Relaxed structures: Rb2NaInI4

In Rb2NaInI4, a fraction x of the I atoms was replaced by Cl. Every composition used one cell of 8 atoms with 4 of these sites, and the atoms and the lattice relaxed.

Rb2NaInI4 (P2/m), relaxed in WC (GPAW):
{"group": "P2/m", "cell": {"a": 8.541, "b": 4.913, "c": 8.575, "beta": 109.2}, "sites": [["I", "2m", 0.2796, 0, 0.7684], ["I", "2n", 0.2748, 0.5, 0.248], ["In", "1g", 0.5, 0, 0.5], ["Na", "1e", 0.5, 0.5, 0], ["Rb", "1a", 0, 0, 0], ["Rb", "1f", 0, 0.5, 0.5]]}

Rb2NaInI4 (P2/m), relaxed in vdW-DF3-opt2 (Quantum ESPRESSO):
{"group": "P2/m", "cell": {"a": 8.556, "b": 4.922, "c": 8.624, "beta": 109.13}, "sites": [["I", "2m", 0.2773, 0, 0.77], ["I", "2n", 0.2709, 0.5, 0.2441], ["In", "1g", 0.5, 0, 0.5], ["Na", "1e", 0.5, 0.5, 0], ["Rb", "1a", 0, 0, 0], ["Rb", "1f", 0, 0.5, 0.5]]}

Rb2NaInI4 (P2/m), relaxed in r2SCAN+SOC (our DFT code):
{"group": "P2/m", "cell": {"a": 8.664, "b": 4.986, "c": 8.715, "beta": 109.16}, "sites": [["I", "2m", 0.2778, 0, 0.7695], ["I", "2n", 0.2723, 0.5, 0.2448], ["In", "1g", 0.5, 0, 0.5], ["Na", "1e", 0.5, 0.5, 0], ["Rb", "1a", 0, 0, 0], ["Rb", "1f", 0, 0.5, 0.5]]}

Rb2NaInI4 (P2/m), relaxed in HSEsol (our DFT code):
{"group": "P2/m", "cell": {"a": 8.552, "b": 4.921, "c": 8.591, "beta": 109.19}, "sites": [["I", "2m", 0.2782, 0, 0.7691], ["I", "2n", 0.2729, 0.5, 0.2458], ["In", "1g", 0.5, 0, 0.5], ["Na", "1e", 0.5, 0.5, 0], ["Rb", "1a", 0, 0, 0], ["Rb", "1f", 0, 0.5, 0.5]]}

Rb2NaInI4 (P2/m), relaxed in LDA (CP2K):
{"group": "P2/m", "cell": {"a": 8.403, "b": 4.807, "c": 8.403, "beta": 109.08}, "sites": [["I", "2m", 0.2312, 0, 0.7219], ["I", "2n", 0.2467, 0.5, 0.2725], ["In", "1g", 0.5, 0, 0.5], ["Na", "1f", 0, 0.5, 0.5], ["Rb", "1a", 0, 0, 0], ["Rb", "1e", 0.5, 0.5, 0]]}

Rb2NaInI3Cl (Pm), unstable to distortion according to a learned potential, relaxed in PBEsol (our DFT code):
{"group": "Pm", "cell": {"a": 8.263, "b": 4.789, "c": 8.423, "beta": 108.08}, "sites": [["Cl", "1a", 0.2711, 0, 0.7807], ["I", "1a", 0.7297, 0, 0.2498], ["I", "1b", 0.2734, 0.5, 0.2342], ["I", "1b", 0.7197, 0.5, 0.7462], ["In", "1a", 0.4898, 0, 0.497], ["Na", "1b", 0.4775, 0.5, 0.9749], ["Rb", "1a", 0.0017, 0, 0.9889], ["Rb", "1b", 0.0371, 0.5, 0.5282]]}

Rb2NaInI3Cl (Pm), unstable to distortion according to a learned potential, relaxed in r2SCAN (our DFT code):
{"group": "Pm", "cell": {"a": 8.316, "b": 4.849, "c": 8.636, "beta": 107.79}, "sites": [["Cl", "1a", 0.2736, 0, 0.7917], ["I", "1a", 0.7392, 0, 0.2603], ["I", "1b", 0.271, 0.5, 0.2267], ["I", "1b", 0.7161, 0.5, 0.7447], ["In", "1a", 0.4901, 0, 0.4879], ["Na", "1b", 0.4678, 0.5, 0.9663], ["Rb", "1a", 0.9955, 0, 0.9884], ["Rb", "1b", 0.0466, 0.5, 0.534]]}

Rb2NaInI2Cl2 (P2/m), unstable to distortion according to a learned potential, relaxed in PBEsol (our DFT code):
{"group": "P2/m", "cell": {"a": 8.265, "b": 4.601, "c": 8.387, "beta": 110.84}, "sites": [["Cl", "2n", 0.2528, 0.5, 0.2593], ["I", "2m", 0.2853, 0, 0.7751], ["In", "1g", 0.5, 0, 0.5], ["Na", "1e", 0.5, 0.5, 0], ["Rb", "1a", 0, 0, 0], ["Rb", "1f", 0, 0.5, 0.5]]}

Rb2NaInI2Cl2 (P2/m), unstable to distortion according to a learned potential, relaxed in r2SCAN (our DFT code):
{"group": "P2/m", "cell": {"a": 8.384, "b": 4.648, "c": 8.513, "beta": 110.72}, "sites": [["Cl", "2n", 0.2502, 0.5, 0.257], ["I", "2m", 0.2856, 0, 0.7766], ["In", "1g", 0.5, 0, 0.5], ["Na", "1e", 0.5, 0.5, 0], ["Rb", "1a", 0, 0, 0], ["Rb", "1f", 0, 0.5, 0.5]]}

Rb2NaInI2Cl2 (P2/m), unstable to distortion according to a learned potential, relaxed in WC (GPAW):
{"group": "P2/m", "cell": {"a": 8.271, "b": 4.609, "c": 8.398, "beta": 110.82}, "sites": [["Cl", "2n", 0.2543, 0.5, 0.2603], ["I", "2m", 0.2856, 0, 0.7746], ["In", "1g", 0.5, 0, 0.5], ["Na", "1e", 0.5, 0.5, 0], ["Rb", "1a", 0, 0, 0], ["Rb", "1f", 0, 0.5, 0.5]]}

Rb2NaInI2Cl2 (P2/m), unstable to distortion according to a learned potential, relaxed in vdW-DF3-opt2 (Quantum ESPRESSO):
{"group": "P2/m", "cell": {"a": 8.28, "b": 4.617, "c": 8.413, "beta": 110.55}, "sites": [["Cl", "2n", 0.251, 0.5, 0.2538], ["I", "2m", 0.284, 0, 0.776], ["In", "1g", 0.5, 0, 0.5], ["Na", "1e", 0.5, 0.5, 0], ["Rb", "1a", 0, 0, 0], ["Rb", "1f", 0, 0.5, 0.5]]}

Rb2NaInI2Cl2 (P2/m), unstable to distortion according to a learned potential, relaxed in r2SCAN+SOC (our DFT code):
{"group": "P2/m", "cell": {"a": 8.382, "b": 4.649, "c": 8.512, "beta": 110.71}, "sites": [["Cl", "2n", 0.2502, 0.5, 0.2569], ["I", "2m", 0.2857, 0, 0.7765], ["In", "1g", 0.5, 0, 0.5], ["Na", "1e", 0.5, 0.5, 0], ["Rb", "1a", 0, 0, 0], ["Rb", "1f", 0, 0.5, 0.5]]}

Rb2NaInI2Cl2 (P2/m), unstable to distortion according to a learned potential, relaxed in HSEsol (our DFT code):
{"group": "P2/m", "cell": {"a": 8.307, "b": 4.601, "c": 8.413, "beta": 110.93}, "sites": [["Cl", "2n", 0.2495, 0.5, 0.2597], ["I", "2m", 0.2852, 0, 0.7762], ["In", "1g", 0.5, 0, 0.5], ["Na", "1e", 0.5, 0.5, 0], ["Rb", "1a", 0, 0, 0], ["Rb", "1f", 0, 0.5, 0.5]]}

Rb2NaInI2Cl2 (P2/m), unstable to distortion according to a learned potential, relaxed in LDA (CP2K):
{"group": "P2/m", "cell": {"a": 8.089, "b": 4.513, "c": 8.21, "beta": 110.49}, "sites": [["Cl", "2n", 0.2545, 0.5, 0.2556], ["I", "2m", 0.2844, 0, 0.7746], ["In", "1g", 0.5, 0, 0.5], ["Na", "1e", 0.5, 0.5, 0], ["Rb", "1a", 0, 0, 0], ["Rb", "1f", 0, 0.5, 0.5]]}

Rb2NaInICl3 (Pm), relaxed in PBEsol (our DFT code):
{"group": "Pm", "cell": {"a": 8.034, "b": 4.404, "c": 8.349, "beta": 112.06}, "sites": [["Cl", "1a", 0.282, 0, 0.808], ["Cl", "1b", 0.2479, 0.5, 0.2312], ["Cl", "1b", 0.7596, 0.5, 0.6958], ["I", "1a", 0.7201, 0, 0.2437], ["In", "1a", 0.5059, 0, 0.5007], ["Na", "1b", 0.4396, 0.5, 0.0207], ["Rb", "1a", 0.9822, 0, 0.9781], ["Rb", "1b", 0.0628, 0.5, 0.5219]]}

Rb2NaInICl3 (Pm), relaxed in r2SCAN (our DFT code):
{"group": "Pm", "cell": {"a": 8.096, "b": 4.434, "c": 8.564, "beta": 112.42}, "sites": [["Cl", "1a", 0.2815, 0, 0.8167], ["Cl", "1b", 0.2429, 0.5, 0.2253], ["Cl", "1b", 0.7633, 0.5, 0.6888], ["I", "1a", 0.7204, 0, 0.247], ["In", "1a", 0.5084, 0, 0.4972], ["Na", "1b", 0.4347, 0.5, 0.0246], ["Rb", "1a", 0.9753, 0, 0.9757], ["Rb", "1b", 0.0735, 0.5, 0.5246]]}

Rb2NaInCl4 (P2/m), relaxed in HSE06 (our DFT code):
{"group": "P2/m", "cell": {"a": 7.766, "b": 4.516, "c": 7.868, "beta": 109.17}, "sites": [["Cl", "2m", 0.2753, 0, 0.7713], ["Cl", "2n", 0.2706, 0.5, 0.2363], ["In", "1g", 0.5, 0, 0.5], ["Na", "1e", 0.5, 0.5, 0], ["Rb", "1a", 0, 0, 0], ["Rb", "1f", 0, 0.5, 0.5]]}

Rb2NaInCl4 (P2/m), relaxed in r2SCAN+SOC (our DFT code):
{"group": "P2/m", "cell": {"a": 7.667, "b": 4.468, "c": 7.844, "beta": 109.16}, "sites": [["Cl", "2m", 0.2781, 0, 0.7736], ["Cl", "2n", 0.2725, 0.5, 0.236], ["In", "1g", 0.5, 0, 0.5], ["Na", "1e", 0.5, 0.5, 0], ["Rb", "1a", 0, 0, 0], ["Rb", "1f", 0, 0.5, 0.5]]}

Rb2NaInCl4 (P2/m), relaxed in HSEsol (our DFT code):
{"group": "P2/m", "cell": {"a": 7.619, "b": 4.432, "c": 7.748, "beta": 109.19}, "sites": [["Cl", "2m", 0.2764, 0, 0.7719], ["Cl", "2n", 0.2709, 0.5, 0.2374], ["In", "1g", 0.5, 0, 0.5], ["Na", "1e", 0.5, 0.5, 0], ["Rb", "1a", 0, 0, 0], ["Rb", "1f", 0, 0.5, 0.5]]}

Rb2NaInCl4 (P2/m), relaxed in LDA (CP2K):
{"group": "P2/m", "cell": {"a": 7.436, "b": 4.343, "c": 7.605, "beta": 109.32}, "sites": [["Cl", "2m", 0.2789, 0, 0.7736], ["Cl", "2n", 0.2715, 0.5, 0.2386], ["In", "1g", 0.5, 0, 0.5], ["Na", "1e", 0.5, 0.5, 0], ["Rb", "1a", 0, 0, 0], ["Rb", "1f", 0, 0.5, 0.5]]}
